Computed properties of MnNiSe2O8 (P-3m1)

The starting structure is a calculated one from the Alexandria database (agm004916262).

Structure relaxed by HSE06 in our DFT code. Relaxed separately: r2SCAN (our DFT code).

Computing times, on virtual CPUs of a shared AMD EPYC server
Method | k-points | One run
HSE06 (our DFT code) | 4×4×3 | 78 s on 2 CPUs
r2SCAN (our DFT code) | 7×7×5 | 88 s on 1 CPU
MS2 (VASP) | 7×7×5 | not given
mTASK (VASP) | 7×7×5 | not given
HSE12s (our DFT code) | 4×4×3 | 61 s on 2 CPUs
PBEsol+DMFT (w2dynamics) | 8×8×6 | not given
One run is the wall time to compute the 12-atom cell from scratch, at fixed geometry with those k-points, plus any analysis of its bands, orbitals and charges, which differs between methods. Semilocal runs correct the energies, forces and stresses of HSE06 (our DFT code) and HSE12s (our DFT code) for a coarse k-mesh, and a single run's time leaves them out. DMFT's k-points and times are for primitive cells, which can have fewer atoms, and one run covers its bands and all the iterations of its loop.

The formation energy's elemental references include antiferromagnetic fcc Mn. The HSE06 k-mesh is coarse, which can put its gap about 0.05 eV off. Bulk MnNiSe2O8 was computed with parallel spins. At its relaxed geometry under PBEsol, the lower of two antiparallel starts ends about 35 meV per magnetic atom lower, so the moment, gap and stability given are not the ground state's.

The crystal is trigonal (P-3m1). Its primitive cell in extended XYZ format, in Å:
12
Lattice="5.3453 0 0 -2.6726 4.6291 0 0 0 6.2469" pbc="T T T"
O 0 3.086 3.48
O 2.673 1.543 2.766
O -1.36 3.871 1.385
O 4.033 0.758 4.861
O 0 1.516 1.385
O 2.673 3.113 4.861
O 1.36 3.871 1.385
O 1.313 0.758 4.861
Mn 0 0 3.123
Ni 0 0 0
Se 0 3.086 1.878
Se 2.673 1.543 4.369

Property | HSE06 | r2SCAN
Band gap (eV) | 4.15 | 2.19
Formation energy (eV/atom) | −0.954 | −0.929
Spin moment per atom (μB) | 0.58 | 0.58
Volume per atom (Å³) | 12.88 | 12.73

In VASP, PBEsol gives a band gap of 0.26 eV (while in our DFT code it gives 0.51 eV). PBEsol in our DFT code disagrees on the band gap, giving 0.51 eV. LDA in the program VASP has no result, as its relaxation didn't settle in 14 steps. The Bethe-Salpeter method HSE06+BSE in the program VASP has no result, as its attraction between an electron and a hole came out nearly as large as the gap, or larger. Dynamical mean-field theory (PBEsol+DMFT in w2dynamics; U = 6.8 eV and J = 0.76 eV on Mn d; U = 8.9 eV and J = 0.93 eV on Ni d; a static U of 8 eV on O p and 3 eV on Se p) describes the paramagnet at 600 K. Such results depend on U and J, and a gap is typically 0.6 eV off. The paramagnet is an insulator, whose gap is set by a wide band with few states. It has a gap of about 4.3 eV and unscreened d moments of up to 4.9 μB.

At 0 K, PBEsol in our DFT code finds no imaginary vibration at the zone centre.